CsAlS2 (R-3m)

CsAlS2 was modelled from CsScS2 (R-3m) by replacing Sc by Al.

We optimised the atoms and lattice with plane-wave HSE06 in VASP, keeping the symmetry. We then ran RPA@r2SCAN (VASP) on the result. For comparison we relaxed it with r2SCAN (VASP) and the machine-learned potential MACE-MPA-0.

Computing times, on virtual CPUs of a shared AMD EPYC server
Method | k-points | One run
HSE06 (VASP) | 4×4×4 | 77 s on 4 CPUs
r2SCAN (VASP) | 9×9×9 | 1.7 min on 1 CPU
LAK (VASP) | 9×9×9 | 2.6 min on 1 CPU
r2SCAN0 (VASP) | 5×5×5 | 2.3 min on 8 CPUs
RPA@r2SCAN (VASP) | n/a | 38 min on 8 CPUs
MACE-MPA-0 | n/a | under 1 s on 1 CPU
One run is the wall time to compute the 4-atom cell from scratch, at fixed geometry with those k-points, plus any analysis of its bands, orbitals and charges, which differs between methods. Semilocal runs correct the energies, forces and stresses of HSE06 (VASP) for a coarse k-mesh, and a single run's time leaves them out. The RPA's time for a cell covers about twenty starts of its program, on the primitive cell and several k-meshes, which count as one run.

The formation energy's elemental references include the S8 molecule. The RPA's numerical error is about 5 meV per atom in a crystal with a clear gap and 15 in one without, or at times three times that, so it doesn't resolve smaller differences. The HSE06 k-mesh is coarse, which can put its gap about 0.05 eV off.

Trigonal, R-3m (No. 166, hexagonal axes), with a = 3.681 Å, c = 23.540 Å
S 6c (0, 0, 0.2207)
Al 3b (0, 0, 1/2)
Cs 3a (0, 0, 0)

Al has 6 S at 2.48 Å.

Property | HSE06 | r2SCAN | RPA@r2SCAN | MACE-MPA-0
Band gap (eV) | 2.94 | 2.35 | n/a | n/a
Formation energy (eV/atom) | −1.155 | −1.270 | −1.449 | −1.037
Volume per atom (Å³) | 23.02 | 23.18 | n/a | 23.59
Bulk modulus (GPa) | n/a | n/a | n/a | 50
Harmonic-mean electron mass (m_e) | 0.432 | 0.451 | n/a | n/a
Harmonic-mean hole mass (m_e) | 0.67 | 0.73 | n/a | n/a

In HSE06 the gap is indirect; the valence edge is mainly S p; the conduction edge is mainly Cs d. AK13 in the program VASP disagrees on the harmonic-mean hole mass, giving 0.98 m_e. r2SCAN0 typically makes a semiconductor's gap 0.7 eV too wide. The hybrid r2SCAN0 in the program VASP disagrees on the band gap, giving 3.87 eV.

At 0 K, PBEsol in the program VASP finds no imaginary vibration at the zone centre.